MgCoSn4 (I4/mcm)

The starting structure is that of LiIrSn4 (I4/mcm), with Ir replaced by Co, and Li replaced by Mg.

VASP relaxed the atoms and the lattice in PBE, with PBE PAW potentials (Mg, Co, Sn_d), a 520 eV cutoff, Gaussian smearing of 0.1 eV and 6×6×6 k-points along the computed cell's own vectors. The spins are collinear and spin–orbit coupling is left out, so no moment has an orbital part. An atom's moment is the part within a sphere round it, so the atoms' moments needn't add up to the cell's.

Computing times, on virtual CPUs of a shared Intel Xeon server
Method | k-points | Work | Runs | Total CPU time
PBE (VASP) | 6×6×6 | 1 cell of 12 atoms, relaxed | 6 | 5.5 h
A total includes any relaxation, mostly from another method's geometry, and further runs for band edges, spin states, other properties or references, whose cells and meshes can differ.

The PBE formation energy is against the pure elements, each relaxed by the same method, and has no fitted corrections. In a test on known compounds, such values lay typically 0.05 eV per atom from measured enthalpies, and over 0.18 in one case of ten. It doesn't show whether the crystal is stable against other compounds.

Property | Method and value
Net spin moment of the 12-atom cell | PBE gives 0.00 μB
Formation energy | PBE gives −0.046 eV/atom
Volume | PBE gives 22.16 Å³ per atom

In PBE the state given has no atom with a moment of 0.1 μB or more, and no gap or one of under 0.1 eV. Its spins started with sizes of 2.5 μB on Co. The crystal was first relaxed from a start with parallel spins, and two other patterns of signs were then tried at that geometry. Both ended with much the same moments as the first. An order that wasn't tried may lie lower. The relaxation kept the symmetry of the atoms and their starting spins. Any distortions of under 0.02 Å were then averaged out.

The crystal is tetragonal (I4/mcm). Its 12-atom cell in POSCAR format:
MgCoSn4
1.0
-3.3558 3.3558 5.9022
3.3558 -3.3558 5.9022
3.3558 3.3558 -5.9022
Mg Co Sn
2 2 8
Direct
0 0 0
0.5 0.5 0
0.25 0.25 0
0.75 0.75 0
0.1976 0.0179 0.5
0.0179 0.5179 0.8204
0.6976 0.1976 0.1796
0.3024 0.8024 0.8204
0.9821 0.4821 0.1796
0.8024 0.9821 0.5
0.4821 0.3024 0.5
0.5179 0.6976 0.5

Spin moments in μB, in the same order of atoms:
PBE: 0.00 0.00 0.00 0.00 0.00 0.00 0.00 0.00 0.00 0.00 0.00 0.00